Relaxed structures: ScNbB2

In ScNbB2, one B atom in 16 (site 1 of 2) was replaced by C or N. All runs used one cell of 32 atoms, in which the atoms and the lattice relaxed.

C substituting for B (site 1 of 2) in ScNbB2 (Pmn21), 1 in 16, relaxed in PBE:
32
Lattice="-6.2841 0.0008 -4.7783 6.2841 0.0008 -4.7783 0 -6.4613 -4.7772" pbc="T T T"
Sc 0 -5.964 -12.507
B -3.123 -4.963 -10.013
B 3.123 -4.963 -10.013
C 0 -4.951 -9.943
B -4.701 -4.611 -9.118
B -1.522 -4.62 -9.126
B 1.522 -4.62 -9.126
B 4.701 -4.611 -9.118
Nb -3.137 -2.797 -8.973
Nb 0 -2.799 -8.97
Nb 3.137 -2.797 -8.973
Sc -3.133 -5.98 -7.745
Sc 0 -5.978 -7.74
Sc 3.133 -5.98 -7.745
B -1.568 -1.494 -7.618
B 1.568 -1.494 -7.618
B -3.143 -1.853 -6.729
B 3.143 -1.853 -6.729
B 0 -1.843 -6.729
Nb -4.717 -3.663 -6.584
Nb -1.572 -3.662 -6.584
Nb 1.572 -3.662 -6.584
Nb 4.717 -3.663 -6.584
Sc -4.71 -0.482 -5.351
Sc -1.553 -0.471 -5.356
Sc 1.553 -0.471 -5.356
Sc 4.71 -0.482 -5.351
B 0 -4.969 -5.225
Nb 0 -2.801 -4.201
B -1.571 -1.504 -2.839
B 1.571 -1.504 -2.839
B 0 -1.85 -1.951

N substituting for B (site 1 of 2) in ScNbB2 (Pmn21), 1 in 16, relaxed in PBE:
32
Lattice="-6.3923 -0.0105 -4.7918 6.3282 0.0035 -4.7072 -0.0392 -6.4358 -4.7542" pbc="T T T"
Sc -0.106 -5.928 -12.411
N -0.435 -5.014 -10.068
B -3.304 -4.953 -9.968
B 3.126 -4.922 -9.877
B -4.852 -4.609 -9.096
B -1.697 -4.629 -9.116
B 4.718 -4.586 -9.024
Nb -0.071 -2.883 -8.95
Nb -3.271 -2.797 -8.931
Nb 3.15 -2.745 -8.9
B 1.762 -4.474 -8.794
Sc -0.062 -5.919 -7.757
Sc 3.125 -5.989 -7.657
Sc -3.265 -5.943 -7.705
B -1.63 -1.513 -7.595
B 1.521 -1.471 -7.565
B -3.247 -1.879 -6.685
B -0.052 -1.841 -6.692
Nb -1.633 -3.653 -6.557
Nb 1.53 -3.638 -6.552
B 3.119 -1.829 -6.647
Nb -4.838 -3.658 -6.505
Nb 4.696 -3.628 -6.516
Sc -4.848 -0.496 -5.336
Sc -1.632 -0.486 -5.334
Sc 4.731 -0.477 -5.275
Sc 1.52 -0.433 -5.304
B -0.038 -4.944 -5.195
Nb -0.029 -2.78 -4.159
B -1.609 -1.468 -2.822
B 1.561 -1.509 -2.793
B -0.029 -1.829 -1.923
